Magnetic moments of SmCo8NiGa2 (I41/amd)

The starting structure is that of EuNi9Si2 (I41/amd), with Eu replaced by Sm, the Ni on one of its sites replaced by Co, and Si replaced by Ga.

Method
VASP relaxed the atoms and the lattice in PBE, with PBE PAW potentials (Co, Ni_pv, Ga_d, Sm_3), a 520 eV cutoff, Gaussian smearing of 0.1 eV and 5×5×5 k-points along the computed cell's own vectors. The spins are collinear and spin–orbit coupling is left out, so no moment has an orbital part. An atom's moment is the part within a sphere round it, so the atoms' moments needn't add up to the cell's. In a test, such moments on V to Ni lay typically 0.2 to 0.4 μB from measured ordered moments.

Computing times, on virtual CPUs of a shared Intel Xeon server
Method | k-points | Work | Runs | Total CPU time
PBE (VASP) | 5×5×5 | 1 cell of 24 atoms, relaxed | 2 | 2.1 h
A total includes any relaxation, mostly from another method's geometry, and further runs for band edges, spin states, other properties or references, whose cells and meshes can differ.

The 4f electrons of Sm are frozen in the core, as in Sm³⁺, so no computed moment includes theirs. By Hund's rules the free ion has 0.71 μB, from spin and orbit together, and a crystal's field can lower that. The PBE formation energy is against the pure elements, each relaxed by the same method, and has no fitted corrections. In a test on known compounds, such values lay typically 0.05 eV per atom from measured enthalpies, and over 0.18 in one case of ten. It doesn't show whether the crystal is stable against other compounds.

Results
Net spin moment of the 24-atom cell, without the 4f electrons of Sm: PBE gives 20.29 μB
Formation energy: PBE gives −0.141 eV/atom
Volume: PBE gives 12.97 Å³ per atom

In PBE the state given has parallel spins, and no gap or one of under 0.1 eV. Its spins started with sizes of 2.5 μB on Co and 1.5 μB on Ni. The crystal was relaxed from a start with parallel spins. No other order was tried, so the true one is left open. The relaxation kept the symmetry of the atoms and their starting spins. Any distortions of under 0.02 Å were then averaged out.

Structure
The crystal is tetragonal (I41/amd). Its 24-atom cell in fractional coordinates:
a, b, c = 7.658, 7.658, 7.658 Å; α, β, γ = 100.22°, 100.22°, 130.18°
Co 0.4301 0.2645 0.5875
Co 0.4301 0.8426 0.1655
Co 0.0145 0.6801 0.0875
Co 0.0145 0.927 0.3345
Co 0.677 0.2645 0.8345
Co 0.677 0.8426 0.4125
Co 0.5926 0.6801 0.6655
Co 0.5926 0.927 0.9125
Co 0.3199 0.9855 0.9125
Co 0.3199 0.4074 0.3345
Co 0.7355 0.5699 0.4125
Co 0.7355 0.323 0.1655
Co 0.073 0.9855 0.6655
Co 0.073 0.4074 0.0875
Co 0.1574 0.5699 0.8345
Co 0.1574 0.323 0.5875
Ni 0 0 0
Ni 0.75 0.25 0.5
Ga 0.375 0.125 0.25
Ga 0.875 0.625 0.75
Ga 0.875 0.125 0.25
Ga 0.875 0.125 0.75
Sm 0.25 0.75 0.5
Sm 0.5 0.5 0

Spin moments in μB, without the 4f electrons of Sm, in the same order of atoms:
PBE: 1.32 1.32 1.32 1.32 1.32 1.32 1.32 1.32 1.32 1.32 1.32 1.32 1.32 1.32 1.32 1.32 0.23 0.23 −0.09 −0.09 −0.09 −0.09 −0.15 −0.15